Cs2Cd2SSe2 (C2/m)

This crystal was modelled from Rb2Cd2SSe2 (C2/m) by replacing Rb by Cs.

r2SCAN: meta-GGA DFT (our DFT code), gave the structure
HSE06: hybrid DFT (our DFT code), at the r2SCAN geometry
PBEsol: plane-wave DFT (our DFT code), relaxed for itself
PET-OMAD-S: machine-learned potential, relaxed for itself

Computing times, on virtual CPUs of a shared AMD EPYC server
Method | k-points | One run
r2SCAN (our DFT code) | 6×6×6 | 2 min on 1 CPU
PBEsol (our DFT code) | 6×6×6 | 55 s on 1 CPU
r2SCAN+SOC (our DFT code) | 6×6×6 | 2.8 min on 4 CPUs
mBEEF (VASP) | 6×6×6 | not given
HSE06 (our DFT code) | 3×3×3 | 62 s on 1 CPU
RS-DDH (VASP) | 3×3×3 | not given
PET-OMAD-S | n/a | under 1 s on 1 CPU
One run is the wall time to compute the 7-atom cell from scratch, at fixed geometry with those k-points, plus any analysis of its bands, orbitals and charges, which differs between methods. One run of RS-DDH (VASP) leaves out the run for its permittivity.

The formation energy's elemental references include the S8 molecule.

The crystal is monoclinic (C2/m). Its primitive cell in extended XYZ format, in Å:
7
Lattice="0 -4.4379 0 -7.2159 2.219 0.0897 -2.5669 2.219 -7.3885" pbc="T T T"
S 0 0 0
Se -3.337 -2.219 -1.765
Se -6.446 2.219 -5.534
Cs -6.551 0 -2.404
Cs -3.232 0 -4.895
Cd -7.355 0 -6.791
Cd -2.428 0 -0.508

Cd has 1 S at 2.48 and 3 Se at 2.71 to 2.77 Å.

Band gap (eV): r2SCAN gives 1.83, HSE06 gives 2.33, PBEsol gives 1.36
Formation energy (eV/atom): r2SCAN gives −1.108, PBEsol gives −0.911, PET-OMAD-S gives −0.904
Volume per atom (Å³): r2SCAN gives 33.95, PBEsol gives 32.54, PET-OMAD-S gives 32.51
Mean static permittivity: r2SCAN gives 10.4, PBEsol gives 11.8
Bulk modulus (GPa): PBEsol gives 22, PET-OMAD-S gives 21
Harmonic-mean electron mass (m_e): r2SCAN gives 0.260, PBEsol gives 0.220
Harmonic-mean hole mass (m_e): PBEsol gives 0.62
Mean electronic permittivity: r2SCAN gives 4.64, PBEsol gives 5.36
Shear modulus (GPa): PBEsol gives 10, PET-OMAD-S gives 10

In r2SCAN the gap is direct; the valence edge is mainly S p and Se p.

At 0 K, r2SCAN finds no imaginary vibration at the zone centre.